Relaxed structures: Cs2KInF6

Shear strain was applied to Cs2KInF6 between [110] and [001]. The strain is the decrease of the right angle between them, in hundredths of a radian. Only the atoms relaxed in the strained cells.

Cs2KInF6 (Fm-3m), relaxed in LDA (CP2K):
{"group": "Fm-3m", "cell": {"a": 9.046}, "sites": [["Cs", "8c", 0.25, 0.25, 0.25], ["F", "24e", 0, 0, 0.2287], ["In", "4a", 0, 0, 0], ["K", "4b", 0, 0, 0.5]]}

Cs2KInF6 (Fm-3m), +1.5% shear strain between [110] and [001], relaxed in PBE (VASP):
{"group": "C2/m", "cell": {"a": 11.481, "b": 6.676, "c": 6.676, "beta": 124.69}, "sites": [["Cs", "4i", 0.2499, 0.5, 0.2491], ["F", "4i", 0.2241, 0, 0.2222], ["F", "8j", 0.001, 0.2242, 0.7768], ["In", "2a", 0, 0, 0], ["K", "2d", 0, 0.5, 0.5]]}

Cs2KInF6 (Fm-3m), +1.5% shear strain between [110] and [001], relaxed in LDA (CP2K):
{"group": "C2/m", "cell": {"a": 11.0, "b": 6.396, "c": 6.396, "beta": 124.69}, "sites": [["Cs", "4i", 0.25, 0.5, 0.2498], ["F", "4i", 0.2287, 0, 0.2269], ["F", "8j", 0.0006, 0.2288, 0.7719], ["In", "2a", 0, 0, 0], ["K", "2d", 0, 0.5, 0.5]]}

Cs2KInF6 (Fm-3m), +3% shear strain between [110] and [001], relaxed in PBE (VASP):
{"group": "C2/m", "cell": {"a": 11.399, "b": 6.676, "c": 6.676, "beta": 124.11}, "sites": [["Cs", "4i", 0.2496, 0.5, 0.2481], ["F", "4i", 0.2242, 0, 0.2204], ["F", "8j", 0.0019, 0.2242, 0.7778], ["In", "2a", 0, 0, 0], ["K", "2d", 0, 0.5, 0.5]]}

Cs2KInF6 (Fm-3m), +3% shear strain between [110] and [001], relaxed in LDA (CP2K):
{"group": "C2/m", "cell": {"a": 10.922, "b": 6.396, "c": 6.397, "beta": 124.11}, "sites": [["Cs", "4i", 0.2497, 0.5, 0.25], ["F", "4i", 0.2289, 0, 0.2236], ["F", "8j", 0.0011, 0.2289, 0.7722], ["In", "2a", 0, 0, 0], ["K", "2d", 0, 0.5, 0.5]]}

Cs2KInF6 (Fm-3m), +4.5% shear strain between [110] and [001], relaxed in PBE (VASP):
{"group": "C2/m", "cell": {"a": 11.318, "b": 6.676, "c": 6.677, "beta": 123.54}, "sites": [["Cs", "4i", 0.2491, 0.5, 0.2471], ["F", "4i", 0.2242, 0, 0.2188], ["F", "8j", 0.0029, 0.2243, 0.7788], ["In", "2a", 0, 0, 0], ["K", "2d", 0, 0.5, 0.5]]}

Cs2KInF6 (Fm-3m), +4.5% shear strain between [110] and [001], relaxed in PBEsol (GPAW):
{"group": "C2/m", "cell": {"a": 11.055, "b": 6.521, "c": 6.522, "beta": 123.54}, "sites": [["Cs", "4i", 0.249, 0.5, 0.2472], ["F", "4i", 0.226, 0, 0.2213], ["F", "8j", 0.0033, 0.2262, 0.7776], ["In", "2a", 0, 0, 0], ["K", "2d", 0, 0.5, 0.5]]}

Cs2KInF6 (Fm-3m), +4.5% shear strain between [110] and [001], relaxed in LDA (CP2K):
{"group": "C2/m", "cell": {"a": 10.844, "b": 6.396, "c": 6.398, "beta": 123.54}, "sites": [["Cs", "4i", 0.2497, 0.5, 0.2501], ["F", "4i", 0.2288, 0, 0.2195], ["F", "8j", 0.0004, 0.2287, 0.7717], ["In", "2a", 0, 0, 0], ["K", "2d", 0, 0.5, 0.5]]}
